Relaxed structures: Sc5PdGa4

One point defect at a time was put into Sc5PdGa4: Ga vacancy (8-fold site); Sc-on-Pd antisite. The perfect cell has 40 atoms. Its lattice was held, and the atoms relaxed.

A neutral Ga vacancy (8-fold site) in Sc5PdGa4 (P4/mmm), 40-atom cell, relaxed in r2SCAN:
{"group": "I4mm", "cell": {"a": 6.704, "c": 32.973}, "sites": [["Ga", "2a", 0, 0, 0.0989], ["Ga", "2a", 0, 0, 0.2015], ["Ga", "2a", 0, 0, 0.3988], ["Ga", "2a", 0, 0, 0.5981], ["Ga", "2a", 0, 0, 0.7014], ["Ga", "2a", 0, 0, 0.8004], ["Ga", "2a", 0, 0, 0.8996], ["Ga", "4b", 0, 0.5, 0.0989], ["Ga", "4b", 0, 0.5, 0.2007], ["Ga", "4b", 0, 0.5, 0.3003], ["Ga", "4b", 0, 0.5, 0.4002], ["Pd", "2a", 0, 0, 0.0006], ["Pd", "2a", 0, 0, 0.5027], ["Pd", "4b", 0, 0.5, 0.499], ["Sc", "8c", 0.245, 0.245, 0.3495], ["Sc", "8c", 0.2452, 0.2452, 0.2511], ["Sc", "8c", 0.2492, 0.2492, 0.4514], ["Sc", "8c", 0.2495, 0.2495, 0.0482], ["Sc", "8c", 0.2496, 0.2496, 0.6496]]}

A neutral Ga vacancy (8-fold site) in Sc5PdGa4 (P4/mmm), 40-atom cell, relaxed in PBEsol:
{"group": "I4mm", "cell": {"a": 6.647, "c": 32.635}, "sites": [["Ga", "2a", 0, 0, 0.0987], ["Ga", "2a", 0, 0, 0.2009], ["Ga", "2a", 0, 0, 0.3999], ["Ga", "2a", 0, 0, 0.5987], ["Ga", "2a", 0, 0, 0.7019], ["Ga", "2a", 0, 0, 0.8006], ["Ga", "2a", 0, 0, 0.8986], ["Ga", "4b", 0, 0.5, 0.099], ["Ga", "4b", 0, 0.5, 0.2009], ["Ga", "4b", 0, 0.5, 0.3004], ["Ga", "4b", 0, 0.5, 0.4], ["Pd", "2a", 0, 0, 0.0012], ["Pd", "2a", 0, 0, 0.4999], ["Pd", "4b", 0, 0.5, 0.4996], ["Sc", "8c", 0.2433, 0.2433, 0.3494], ["Sc", "8c", 0.244, 0.244, 0.2513], ["Sc", "8c", 0.2492, 0.2492, 0.9512], ["Sc", "8c", 0.2494, 0.2494, 0.6496], ["Sc", "8c", 0.2496, 0.2496, 0.5482]]}

A neutral Sc-on-Pd antisite in Sc5PdGa4 (P4/mmm), 40-atom cell, relaxed in r2SCAN:
{"group": "I4/mmm", "cell": {"a": 6.704, "c": 32.973}, "sites": [["Ga", "4e", 0, 0, 0.1052], ["Ga", "4e", 0, 0, 0.199], ["Ga", "4e", 0, 0, 0.2985], ["Ga", "4e", 0, 0, 0.406], ["Ga", "8g", 0, 0.5, 0.1009], ["Ga", "8g", 0, 0.5, 0.2001], ["Pd", "2a", 0, 0, 0], ["Pd", "4c", 0, 0.5, 0], ["Sc", "2b", 0, 0, 0.5], ["Sc", "8f", 0.25, 0.25, 0.25], ["Sc", "16m", 0.2399, 0.2399, 0.0508], ["Sc", "16m", 0.2442, 0.2442, 0.3496]]}

A neutral Sc-on-Pd antisite in Sc5PdGa4 (P4/mmm), 40-atom cell, relaxed in PBEsol:
{"group": "I4/mmm", "cell": {"a": 6.647, "c": 32.635}, "sites": [["Ga", "4e", 0, 0, 0.105], ["Ga", "4e", 0, 0, 0.1991], ["Ga", "4e", 0, 0, 0.2985], ["Ga", "4e", 0, 0, 0.4056], ["Ga", "8g", 0, 0.5, 0.1009], ["Ga", "8g", 0, 0.5, 0.2001], ["Pd", "2a", 0, 0, 0], ["Pd", "4c", 0, 0.5, 0], ["Sc", "2b", 0, 0, 0.5], ["Sc", "8f", 0.25, 0.25, 0.25], ["Sc", "16m", 0.2405, 0.2405, 0.0507], ["Sc", "16m", 0.2444, 0.2444, 0.3495]]}
